Relaxed structures: Al5As3Sb2

In Al5As3Sb2, one Sb atom in 6 was replaced by Sn or Te. All runs used one cell of 30 atoms, in which the atoms and the lattice relaxed.

Sn substituting for Sb in Al5As3Sb2 (Cm), 1 in 6, spin-polarized, relaxed in r2SCAN:
30
Lattice="4.1 -0.0007 5.9183 -8.1866 -0.0009 5.9088 -2.0502 -10.4585 -2.9577" pbc="T T T"
As -4.087 -10.454 -1.457
Al -4.092 -8.519 0.088
Al 0.017 -8.516 0.091
Al 0.021 -0.008 0.088
As -6.155 -8.517 1.472
As -2.039 -8.511 1.495
Sb -1.992 -4.121 1.493
Al -6.167 -6.447 2.801
Al -2.021 -6.435 2.819
Al -2.044 -10.452 3.045
Al 2.055 -1.951 3.032
Al -2.026 -1.938 3.035
As -4.105 -10.449 4.439
Sb -4.103 -6.337 4.427
As -4.099 -1.935 4.41
As -8.185 -10.447 4.466
Sb -8.199 -6.357 4.46
Sb 0.015 -6.345 4.477
As 0.005 -1.935 4.468
Al -8.109 -4.019 5.702
Al -4.161 -4.016 5.709
Al 0.01 -4.022 5.775
Al -4.106 -8.513 5.983
Al -4.109 0 5.98
As -6.135 -8.542 7.411
Sb -2.101 -4.124 7.4
Sn -6.151 -4.142 7.489
Al -6.129 -6.457 8.71
Al -2.059 -1.929 8.932
As -4.088 -1.924 10.355

Sn substituting for Sb in Al5As3Sb2 (Cm), 1 in 6, spin-polarized, relaxed in PBEsol:
30
Lattice="4.0902 -0.0005 5.9086 -8.163 -0.0008 5.8963 -2.0454 -10.4421 -2.9532" pbc="T T T"
As -4.076 -10.438 -1.456
Al -4.081 -8.505 0.088
Al 0.017 -8.5 0.09
Al 0.022 -0.011 0.092
As -6.14 -8.507 1.466
As -2.032 -8.501 1.492
Sb -1.982 -4.115 1.49
Al -6.151 -6.437 2.792
Al -2.013 -6.424 2.811
Al -2.037 -10.434 3.042
Al -2.018 -1.937 3.027
Al 2.048 -1.948 3.026
As -4.094 -10.432 4.428
Sb -4.091 -6.322 4.421
As -4.086 -1.93 4.399
As -8.161 -10.43 4.456
Sb -8.18 -6.344 4.453
Sb 0.018 -6.334 4.473
As 0.007 -1.928 4.46
Al -8.079 -4.01 5.689
Al -4.158 -4.007 5.703
Al 0.013 -4.014 5.765
Al -4.094 -8.497 5.967
Al -4.097 -0.001 5.968
As -6.116 -8.535 7.395
Sb -2.095 -4.12 7.386
Sn -6.134 -4.137 7.479
Al -6.111 -6.451 8.686
Al -2.051 -1.928 8.914
As -4.077 -1.917 10.334

Te substituting for Sb in Al5As3Sb2 (Cm), 1 in 6, relaxed in r2SCAN:
30
Lattice="4.1413 0.0031 5.849 -8.3233 0.0098 5.8779 -2.065 -10.3882 -2.934" pbc="T T T"
Al -2.085 -10.378 -2.859
Al -4.148 -8.465 0.087
Al -0.013 -8.487 0.093
As -6.223 -8.452 1.458
As -2.079 -8.449 1.457
Sb -2.078 -4.08 1.49
As -2.082 0.001 1.473
Al -6.225 -6.393 2.787
Al -2.091 -6.391 2.795
Al -6.229 -10.374 3.006
Al -2.076 -10.379 2.995
Al -2.094 -1.916 3.03
Al 2.06 -1.829 3.086
As -4.154 -10.379 4.39
Sb -8.283 -6.302 4.413
Sb -4.166 -6.31 4.404
Sb -0.019 -6.288 4.397
As -4.172 -1.918 4.4
As -0.02 -1.933 4.391
Al -8.388 -3.997 5.702
Al -4.097 -3.999 5.669
Al -0.016 -3.992 5.722
Al -4.159 -8.469 5.953
As -6.24 -8.435 7.312
Te -6.234 -4.065 7.338
Sb -2.09 -4.074 7.345
As -6.247 0.005 7.323
Al -6.255 -6.441 8.725
Al -2.094 -1.904 8.876
As -4.158 -1.921 10.259

Te substituting for Sb in Al5As3Sb2 (Cm), 1 in 6, relaxed in PBEsol:
30
Lattice="4.1314 0.0029 5.8405 -8.3061 0.0084 5.8712 -2.0611 -10.3663 -2.9287" pbc="T T T"
Al -2.082 -10.352 -2.854
Al -0.016 -8.472 0.093
Al -4.139 -8.447 0.086
As -6.209 -8.438 1.454
As -2.076 -8.434 1.455
Sb -2.076 -4.072 1.494
As -2.078 -0.001 1.469
Al -6.212 -6.382 2.781
Al -2.09 -6.379 2.792
Al -6.216 -10.35 3.007
Al -2.071 -10.359 2.993
Al -2.093 -1.912 3.029
Al 2.056 -1.829 3.079
As -4.144 -10.358 4.382
Sb -8.262 -6.293 4.412
Sb -4.16 -6.302 4.402
Sb -0.023 -6.274 4.394
As -4.165 -1.91 4.396
As -0.022 -1.929 4.384
Al -8.371 -3.991 5.698
Al -4.089 -3.992 5.661
Al -0.018 -3.984 5.715
Al -4.151 -8.456 5.948
As -6.229 -8.417 7.301
Te -6.22 -4.057 7.331
Sb -2.086 -4.065 7.341
As -6.235 0.003 7.31
Al -6.243 -6.422 8.715
Al -2.091 -1.899 8.865
As -4.148 -1.915 10.246
